Crystal record: Zn4HfGeSi2N8 (P1)

Zn4HfGeSi2N8 was derived from Zn2GeSiN4 (Pc; itself made from ZnGeN2 by substitution) by replacing 50% of the Ge by Zr in an ordered pattern, then replacing Zr by Hf.

Method
VASP relaxed the cell in PBE, with PBE PAW potentials (N, Si, Zn, Ge_d, Hf_pv), a 520 eV cutoff, Gaussian smearing of 0.02 eV. That geometry also served for the hybrid HSE06@PBE (GPAW).

Computing times, on virtual CPUs of a shared server
Method | k-points | One run
PBE (VASP) | 5×4×5 | not given
GLLB-SC (GPAW) | 5×4×5 | 7.3 min on 2 CPUs
HSE06@PBE (GPAW) | 3×2×3 | 4.4 min on 4 CPUs
One run is the wall time to compute the 16-atom cell from scratch, at fixed geometry with those k-points, plus any analysis of its bands, orbitals and charges, which differs between methods.

The HSE06@PBE k-mesh misses a band edge, which was reached by a step of 0.20 eV along the PBE bands.

Structure
The crystal is triclinic (P1). Its primitive cell in POSCAR format:
Zn4HfGeSi2N8
1.0
0.0116 -0.0157 -5.2133
0.0038 6.4887 0.0195
5.5025 0.0031 -0.011
N Si Zn Hf Ge
8 2 4 1 1
Direct
0.3908 0.8926 0.5689
0.898 0.5913 0.3914
0.8984 0.4046 0.8894
0.3939 0.1297 0.1031
0.3368 0.3633 0.5742
0.3374 0.6188 0.0785
0.893 0.8434 0.9499
0.8593 0.1545 0.4498
0.0045 0.6121 0.0806
0.9975 0.3797 0.5786
0.997 0.8708 0.5759
0.5025 0.3791 0.9107
0.4996 0.6186 0.413
0.9999 0.1328 0.0891
0.5001 0.8699 0.9233
0.4955 0.1389 0.4235

Stability
At 0 K, the machine-learned potential PET-OMat-S finds no imaginary vibration in a supercell of 32 atoms.

Properties
Band gap (eV): PBE gives 2.37, HSE06@PBE gives 3.72
Formation energy (eV/atom): PBE gives −0.636
Volume per atom (Å³): PBE gives 11.63

In PBE the gap is indirect; the valence edge is mainly N p; the conduction edge is mainly N s and Zn s. Local-orbital vdW-DF-cx in the program SIESTA disagrees on the formation energy, giving −0.970 eV/atom.